Relaxed structures: V2Cu

Biaxial strain was applied to V2Cu in the (001) plane. Positive strain is tensile. Indices refer to the conventional cell of the ordered crystal (Fmmm). On the tetragonal axes of the simpler crystal in which V and Cu aren't told apart, (001) is of the type {110}. The atoms and the rest of the lattice relaxed, so that the only stress is the imposed one.

V2Cu (Fmmm), relaxed in SG4 (VASP):
{"group": "Fmmm", "cell": {"a": 3.131, "b": 3.839, "c": 12.428}, "sites": [["Cu", "4a", 0, 0, 0], ["V", "8i", 0, 0, 0.3327]]}

V2Cu (Fmmm), relaxed in WC (SIESTA):
{"group": "Fmmm", "cell": {"a": 3.132, "b": 3.839, "c": 12.448}, "sites": [["Cu", "4a", 0, 0, 0], ["V", "8i", 0, 0, 0.3327]]}

V2Cu (Fmmm), +0.8% biaxial strain in the (001) plane, relaxed in r2SCAN (VASP):
{"group": "Fmmm", "cell": {"a": 3.196, "b": 3.872, "c": 12.374}, "sites": [["Cu", "4a", 0, 0, 0], ["V", "8i", 0, 0, 0.3328]]}

V2Cu (Fmmm), +0.8% biaxial strain in the (001) plane, relaxed in PBEsol (VASP):
{"group": "Fmmm", "cell": {"a": 3.146, "b": 3.858, "c": 12.34}, "sites": [["Cu", "4a", 0, 0, 0], ["V", "8i", 0, 0, 0.3327]]}

V2Cu (Fmmm), +0.8% biaxial strain in the (001) plane, relaxed in SG4 (VASP):
{"group": "Fmmm", "cell": {"a": 3.156, "b": 3.87, "c": 12.336}, "sites": [["Cu", "4a", 0, 0, 0], ["V", "8i", 0, 0, 0.3327]]}

V2Cu (Fmmm), +0.8% biaxial strain in the (001) plane, relaxed in WC (SIESTA):
{"group": "Fmmm", "cell": {"a": 3.157, "b": 3.87, "c": 12.362}, "sites": [["Cu", "4a", 0, 0, 0], ["V", "8i", 0, 0, 0.3327]]}

V2Cu (Fmmm), +1.6% biaxial strain in the (001) plane, relaxed in r2SCAN (VASP):
{"group": "Fmmm", "cell": {"a": 3.221, "b": 3.902, "c": 12.277}, "sites": [["Cu", "4a", 0, 0, 0], ["V", "8i", 0, 0, 0.333]]}

V2Cu (Fmmm), +1.6% biaxial strain in the (001) plane, relaxed in PBEsol (VASP):
{"group": "Fmmm", "cell": {"a": 3.171, "b": 3.888, "c": 12.243}, "sites": [["Cu", "4a", 0, 0, 0], ["V", "8i", 0, 0, 0.3327]]}

V2Cu (Fmmm), +1.6% biaxial strain in the (001) plane, relaxed in SG4 (VASP):
{"group": "Fmmm", "cell": {"a": 3.181, "b": 3.901, "c": 12.241}, "sites": [["Cu", "4a", 0, 0, 0], ["V", "8i", 0, 0, 0.3327]]}

V2Cu (Fmmm), +1.6% biaxial strain in the (001) plane, relaxed in WC (SIESTA):
{"group": "Fmmm", "cell": {"a": 3.182, "b": 3.901, "c": 12.262}, "sites": [["Cu", "4a", 0, 0, 0], ["V", "8i", 0, 0, 0.3328]]}

V2Cu (Fmmm), +2.4% biaxial strain in the (001) plane, relaxed in r2SCAN (VASP):
{"group": "Fmmm", "cell": {"a": 3.246, "b": 3.933, "c": 12.187}, "sites": [["Cu", "4a", 0, 0, 0], ["V", "8i", 0, 0, 0.3331]]}

V2Cu (Fmmm), +2.4% biaxial strain in the (001) plane, relaxed in PBEsol (VASP):
{"group": "Fmmm", "cell": {"a": 3.196, "b": 3.919, "c": 12.15}, "sites": [["Cu", "4a", 0, 0, 0], ["V", "8i", 0, 0, 0.3328]]}

V2Cu (Fmmm), +2.4% biaxial strain in the (001) plane, relaxed in SG4 (VASP):
{"group": "Fmmm", "cell": {"a": 3.206, "b": 3.932, "c": 12.15}, "sites": [["Cu", "4a", 0, 0, 0], ["V", "8i", 0, 0, 0.3328]]}

V2Cu (Fmmm), +2.4% biaxial strain in the (001) plane, relaxed in WC (SIESTA):
{"group": "Fmmm", "cell": {"a": 3.207, "b": 3.932, "c": 12.17}, "sites": [["Cu", "4a", 0, 0, 0], ["V", "8i", 0, 0, 0.3328]]}

V2Cu (Fmmm), +2.4% biaxial strain in the (001) plane, other dimensions held, relaxed in r2SCAN (VASP):
{"group": "Fmmm", "cell": {"a": 3.246, "b": 3.933, "c": 12.469}, "sites": [["Cu", "4a", 0, 0, 0], ["V", "8i", 0, 0, 0.3324]]}

V2Cu (Fmmm), +2.4% biaxial strain in the (001) plane, other dimensions held, relaxed in PBEsol (VASP):
{"group": "Fmmm", "cell": {"a": 3.196, "b": 3.919, "c": 12.432}, "sites": [["Cu", "4a", 0, 0, 0], ["V", "8i", 0, 0, 0.3322]]}

V2Cu (Fmmm), +2.4% biaxial strain in the (001) plane, other dimensions held, relaxed in SG4 (VASP):
{"group": "Fmmm", "cell": {"a": 3.206, "b": 3.932, "c": 12.428}, "sites": [["Cu", "4a", 0, 0, 0], ["V", "8i", 0, 0, 0.3322]]}

V2Cu (Fmmm), +2.4% biaxial strain in the (001) plane, other dimensions held, relaxed in WC (SIESTA):
{"group": "Fmmm", "cell": {"a": 3.207, "b": 3.932, "c": 12.45}, "sites": [["Cu", "4a", 0, 0, 0], ["V", "8i", 0, 0, 0.3322]]}
